Relaxed structures: TaNbCu3Al3

One point defect at a time was put into TaNbCu3Al3: Cu vacancy (next to 4 Al, 4 Cu and 4 Nb); Al-on-Nb antisite. The perfect cell has 32 atoms. Its lattice was held, and the atoms relaxed.

TaNbCu3Al3 (P4mm), relaxed in PBEsol (our DFT code):
{"group": "P4mm", "cell": {"a": 3.834, "c": 7.888}, "sites": [["Al", "1a", 0, 0, 0.4703], ["Al", "2c", 0, 0.5, 0.7557], ["Cu", "1b", 0.5, 0.5, 0.0344], ["Cu", "2c", 0, 0.5, 0.2454], ["Nb", "1a", 0, 0, 0.0152], ["Ta", "1b", 0.5, 0.5, 0.4779]]}

TaNbCu3Al3 (P4mm), relaxed in vdW-DF2 (VASP):
{"group": "P4mm", "cell": {"a": 3.922, "c": 8.241}, "sites": [["Al", "1b", 0.5, 0.5, 0.4742], ["Al", "2c", 0, 0.5, 0.7539], ["Cu", "1a", 0, 0, 0.0324], ["Cu", "2c", 0, 0.5, 0.2467], ["Nb", "1b", 0.5, 0.5, 0.0078], ["Ta", "1a", 0, 0, 0.4845]]}

A neutral Cu vacancy (next to 4 Al, 4 Cu and 4 Nb) in TaNbCu3Al3 (P4mm), 32-atom cell, relaxed in r2SCAN (our DFT code):
{"group": "I4mm", "cell": {"a": 7.688, "c": 15.849}, "sites": [["Al", "8c", 0.2494, 0.2494, 0.5146], ["Al", "8d", 0, 0.2496, 0.8697], ["Al", "8d", 0, 0.2498, 0.3761], ["Cu", "2a", 0, 0, 0.7404], ["Cu", "4b", 0, 0.5, 0.2288], ["Cu", "8d", 0, 0.2455, 0.6302], ["Cu", "8d", 0, 0.2464, 0.1244], ["Nb", "8c", 0.2375, 0.2375, 0.2422], ["Ta", "2a", 0, 0, 0.0086], ["Ta", "2a", 0, 0, 0.5116], ["Ta", "4b", 0, 0.5, 0.0097]]}

A neutral Cu vacancy (next to 4 Al, 4 Cu and 4 Nb) in TaNbCu3Al3 (P4mm), 32-atom cell, relaxed in PBEsol (our DFT code):
{"group": "I4mm", "cell": {"a": 7.669, "c": 15.776}, "sites": [["Al", "8c", 0.2494, 0.2494, 0.5156], ["Al", "8d", 0, 0.2498, 0.8691], ["Al", "8d", 0, 0.25, 0.3755], ["Cu", "2a", 0, 0, 0.74], ["Cu", "4b", 0, 0.5, 0.2288], ["Cu", "8d", 0, 0.2455, 0.6304], ["Cu", "8d", 0, 0.246, 0.1247], ["Nb", "8c", 0.2378, 0.2378, 0.2418], ["Ta", "2a", 0, 0, 0.0087], ["Ta", "2a", 0, 0, 0.5117], ["Ta", "4b", 0, 0.5, 0.0102]]}

A neutral Cu vacancy (next to 4 Al, 4 Cu and 4 Nb) in TaNbCu3Al3 (P4mm), 32-atom cell, relaxed in vdW-DF2 (VASP):
{"group": "I4mm", "cell": {"a": 7.843, "c": 16.482}, "sites": [["Al", "8c", 0.2496, 0.2496, 0.5138], ["Al", "8d", 0, 0.2492, 0.8703], ["Al", "8d", 0, 0.2493, 0.3755], ["Cu", "2a", 0, 0, 0.7414], ["Cu", "4b", 0, 0.5, 0.23], ["Cu", "8d", 0, 0.2461, 0.125], ["Cu", "8d", 0, 0.2463, 0.6291], ["Nb", "8c", 0.2373, 0.2373, 0.2455], ["Ta", "2a", 0, 0, 0.007], ["Ta", "2a", 0, 0, 0.5086], ["Ta", "4b", 0, 0.5, 0.0061]]}

A neutral Al-on-Nb antisite in TaNbCu3Al3 (P4mm), 32-atom cell, relaxed in r2SCAN (our DFT code):
{"group": "I4mm", "cell": {"a": 7.688, "c": 15.849}, "sites": [["Al", "2a", 0, 0, 0.2632], ["Al", "2a", 0, 0, 0.7606], ["Al", "2a", 0, 0, 0.9938], ["Al", "4b", 0, 0.5, 0.2695], ["Al", "8d", 0, 0.2481, 0.6209], ["Al", "8d", 0, 0.2568, 0.1229], ["Cu", "8c", 0.2456, 0.2456, 0.9872], ["Cu", "8d", 0, 0.2426, 0.8784], ["Cu", "8d", 0, 0.2495, 0.3765], ["Nb", "2a", 0, 0, 0.4915], ["Nb", "4b", 0, 0.5, 0.4892], ["Ta", "8c", 0.2486, 0.2486, 0.2574]]}

A neutral Al-on-Nb antisite in TaNbCu3Al3 (P4mm), 32-atom cell, relaxed in PBEsol (our DFT code):
{"group": "I4mm", "cell": {"a": 7.669, "c": 15.776}, "sites": [["Al", "2a", 0, 0, 0.2645], ["Al", "2a", 0, 0, 0.7622], ["Al", "2a", 0, 0, 0.9929], ["Al", "4b", 0, 0.5, 0.2698], ["Al", "8d", 0, 0.2482, 0.6206], ["Al", "8d", 0, 0.2566, 0.1228], ["Cu", "8c", 0.2462, 0.2462, 0.9862], ["Cu", "8d", 0, 0.2437, 0.8785], ["Cu", "8d", 0, 0.2502, 0.3768], ["Nb", "2a", 0, 0, 0.4912], ["Nb", "4b", 0, 0.5, 0.4893], ["Ta", "8c", 0.2487, 0.2487, 0.2579]]}

A neutral Al-on-Nb antisite in TaNbCu3Al3 (P4mm), 32-atom cell, relaxed in vdW-DF2 (VASP):
{"group": "I4mm", "cell": {"a": 7.843, "c": 16.482}, "sites": [["Al", "2a", 0, 0, 0.263], ["Al", "2a", 0, 0, 0.7609], ["Al", "2a", 0, 0, 0.9974], ["Al", "4b", 0, 0.5, 0.2685], ["Al", "8d", 0, 0.2477, 0.6211], ["Al", "8d", 0, 0.2579, 0.1236], ["Cu", "8c", 0.2438, 0.2438, 0.988], ["Cu", "8d", 0, 0.2437, 0.8774], ["Cu", "8d", 0, 0.2503, 0.3761], ["Nb", "2a", 0, 0, 0.4943], ["Nb", "4b", 0, 0.5, 0.4926], ["Ta", "8c", 0.2485, 0.2485, 0.2543]]}
